Crystal record: Mn5Sn3Ge4 (I4mm)

The starting structure is that of Ir5Sn7 (I4mm), with Ir replaced by Mn, and the Sn on one of its sites replaced by Ge.

VASP relaxed the atoms and the lattice in PBE, with PBE PAW potentials (Mn_pv, Ge_d, Sn_d), a 520 eV cutoff, Gaussian smearing of 0.1 eV and 5×5×5 k-points along the computed cell's own vectors. The spins are collinear and spin–orbit coupling is left out, so no moment has an orbital part. An atom's moment is the part within a sphere round it, so the atoms' moments needn't add up to the cell's. In a test, such moments on V to Ni lay typically 0.2 to 0.4 μB from measured ordered moments. In a test, a search of spin orders like the one below ended with antiparallel spins for three in four known antiferromagnets, and with parallel ones for seven in eight ferromagnets.

Computing times, on virtual CPUs of a shared server
Method | k-points | Work | Runs | Total CPU time
PBE (VASP) | 5×5×5 | 1 cell of 12 atoms, relaxed | 7 | 5.8 h
A total includes any relaxation, mostly from another method's geometry, and further runs for band edges, spin states, other properties or references, whose cells and meshes can differ.

The PBE formation energy is against the pure elements, each relaxed by the same method, and has no fitted corrections. In a test on known compounds, such values lay typically 0.05 eV per atom from measured enthalpies, and over 0.18 in one case of ten.

The crystal is tetragonal (I4mm). Its 12-atom cell in JSON:
{"lattice_angstrom": [[-4.0221, 4.0221, 3.1819], [4.0221, -4.0221, 3.1819], [4.0221, 4.0221, -3.1819]], "species": ["Mn", "Mn", "Mn", "Mn", "Mn", "Ge", "Ge", "Ge", "Ge", "Sn", "Sn", "Sn"], "fractional": [[0.1814, 0.9558, 0.7745], [0.9558, 0.1814, 0.7745], [0.4069, 0.1814, 0.2255], [0.1814, 0.4069, 0.2255], [0.4663, 0.4663, 0.0], [0.7336, 0.7336, 0.4254], [0.7336, 0.3082, 0.0], [0.3082, 0.7336, 0.0], [0.3082, 0.3082, 0.5746], [0.923, 0.423, 0.5], [0.8645, 0.8645, 0.0], [0.423, 0.923, 0.5]]}

Spin moments in μB, in the same order of atoms:
PBE: 2.40 2.40 2.40 2.40 −0.34 −0.05 −0.05 −0.05 −0.05 −0.07 −0.08 −0.07

Net spin moment of the 12-atom cell: PBE gives 9.01 μB
Formation energy: PBE gives 0.054 eV/atom
Volume: PBE gives 17.16 Å³ per atom

In PBE the state given has antiparallel spins that don't cancel, and no gap or one of under 0.1 eV. Its spins started with sizes of 4 μB on Mn. The crystal was first relaxed from a start with parallel spins, and two other patterns of signs were then tried at that geometry. The first state is the one given. The nearest other had antiparallel spins that cancel, and lay 5 meV per atom of Mn above it. So small a difference leaves the true order open. The relaxation kept the symmetry of the atoms and their starting spins. Any distortions of under 0.02 Å were then averaged out.

As the formation energy is positive, the crystal is unstable against its elements in this method.